Relaxed structures: Mg2Pt2TlHgSi2

Biaxial strain was applied to Mg2Pt2TlHgSi2 in the (0001) plane. Positive strain is tensile. Indices refer to the conventional cell of the ordered crystal (P3m1). The atoms and the rest of the lattice relaxed, so that the only stress is the imposed one.

Mg2Pt2TlHgSi2 (P3m1), unstable to distortion according to a learned potential, relaxed in PBE (VASP):
{"group": "P3m1", "cell": {"a": 4.204, "c": 21.737}, "sites": [["Hg", "1a", 0, 0, 0.8035], ["Hg", "1c", "2/3", "1/3", 0.0216], ["Mg", "1a", 0, 0, 0.4368], ["Mg", "1a", 0, 0, 0.9534], ["Mg", "1c", "2/3", "1/3", 0.1711], ["Mg", "1c", "2/3", "1/3", 0.7295], ["Pt", "1a", 0, 0, 0.0961], ["Pt", "1a", 0, 0, 0.6708], ["Pt", "1c", "2/3", "1/3", 0.3774], ["Pt", "1c", "2/3", "1/3", 0.8867], ["Si", "1b", "1/3", "2/3", 0.1022], ["Si", "1b", "1/3", "2/3", 0.3737], ["Si", "1b", "1/3", "2/3", 0.6574], ["Si", "1b", "1/3", "2/3", 0.8798], ["Tl", "1a", 0, 0, 0.2767], ["Tl", "1c", "2/3", "1/3", 0.5632]]}

Mg2Pt2TlHgSi2 (P3m1), +0.8% biaxial strain in the (0001) plane, relaxed in PBE (VASP):
{"group": "P3m1", "cell": {"a": 4.239, "c": 21.604}, "sites": [["Hg", "1a", 0, 0, 0.8053], ["Hg", "1c", "2/3", "1/3", 0.0204], ["Mg", "1a", 0, 0, 0.4338], ["Mg", "1a", 0, 0, 0.9528], ["Mg", "1c", "2/3", "1/3", 0.1682], ["Mg", "1c", "2/3", "1/3", 0.7325], ["Pt", "1a", 0, 0, 0.0945], ["Pt", "1a", 0, 0, 0.6732], ["Pt", "1c", "2/3", "1/3", 0.3771], ["Pt", "1c", "2/3", "1/3", 0.8855], ["Si", "1b", "1/3", "2/3", 0.1003], ["Si", "1b", "1/3", "2/3", 0.3725], ["Si", "1b", "1/3", "2/3", 0.6616], ["Si", "1b", "1/3", "2/3", 0.8799], ["Tl", "1a", 0, 0, 0.2748], ["Tl", "1c", "2/3", "1/3", 0.5676]]}

Mg2Pt2TlHgSi2 (P3m1), +1.6% biaxial strain in the (0001) plane, relaxed in PBE (VASP):
{"group": "P3m1", "cell": {"a": 4.273, "c": 21.447}, "sites": [["Hg", "1a", 0, 0, 0.8059], ["Hg", "1c", "2/3", "1/3", 0.0202], ["Mg", "1a", 0, 0, 0.4329], ["Mg", "1a", 0, 0, 0.9527], ["Mg", "1c", "2/3", "1/3", 0.1669], ["Mg", "1c", "2/3", "1/3", 0.7331], ["Pt", "1a", 0, 0, 0.0941], ["Pt", "1a", 0, 0, 0.6737], ["Pt", "1c", "2/3", "1/3", 0.3777], ["Pt", "1c", "2/3", "1/3", 0.8851], ["Si", "1b", "1/3", "2/3", 0.0997], ["Si", "1b", "1/3", "2/3", 0.3727], ["Si", "1b", "1/3", "2/3", 0.6627], ["Si", "1b", "1/3", "2/3", 0.8798], ["Tl", "1a", 0, 0, 0.2741], ["Tl", "1c", "2/3", "1/3", 0.5684]]}

Mg2Pt2TlHgSi2 (P3m1), +2.4% biaxial strain in the (0001) plane, relaxed in PBE (VASP):
{"group": "P3m1", "cell": {"a": 4.306, "c": 21.252}, "sites": [["Hg", "1a", 0, 0, 0.8061], ["Hg", "1c", "2/3", "1/3", 0.0203], ["Mg", "1a", 0, 0, 0.4331], ["Mg", "1a", 0, 0, 0.9527], ["Mg", "1c", "2/3", "1/3", 0.1664], ["Mg", "1c", "2/3", "1/3", 0.7329], ["Pt", "1a", 0, 0, 0.0944], ["Pt", "1a", 0, 0, 0.6732], ["Pt", "1c", "2/3", "1/3", 0.3789], ["Pt", "1c", "2/3", "1/3", 0.8847], ["Si", "1b", "1/3", "2/3", 0.0999], ["Si", "1b", "1/3", "2/3", 0.3734], ["Si", "1b", "1/3", "2/3", 0.6626], ["Si", "1b", "1/3", "2/3", 0.8796], ["Tl", "1a", 0, 0, 0.274], ["Tl", "1c", "2/3", "1/3", 0.5678]]}

Mg2Pt2TlHgSi2 (P3m1), +2.4% biaxial strain in the (0001) plane, other dimensions held, relaxed in PBE (VASP):
{"group": "P3m1", "cell": {"a": 4.306, "c": 21.739}, "sites": [["Hg", "1a", 0, 0, 0.8091], ["Hg", "1c", "2/3", "1/3", 0.0195], ["Mg", "1a", 0, 0, 0.4261], ["Mg", "1a", 0, 0, 0.953], ["Mg", "1c", "2/3", "1/3", 0.1625], ["Mg", "1c", "2/3", "1/3", 0.7371], ["Pt", "1a", 0, 0, 0.0922], ["Pt", "1a", 0, 0, 0.679], ["Pt", "1c", "2/3", "1/3", 0.3738], ["Pt", "1c", "2/3", "1/3", 0.8866], ["Si", "1b", "1/3", "2/3", 0.0974], ["Si", "1b", "1/3", "2/3", 0.3687], ["Si", "1b", "1/3", "2/3", 0.6684], ["Si", "1b", "1/3", "2/3", 0.8814], ["Tl", "1a", 0, 0, 0.2706], ["Tl", "1c", "2/3", "1/3", 0.5748]]}
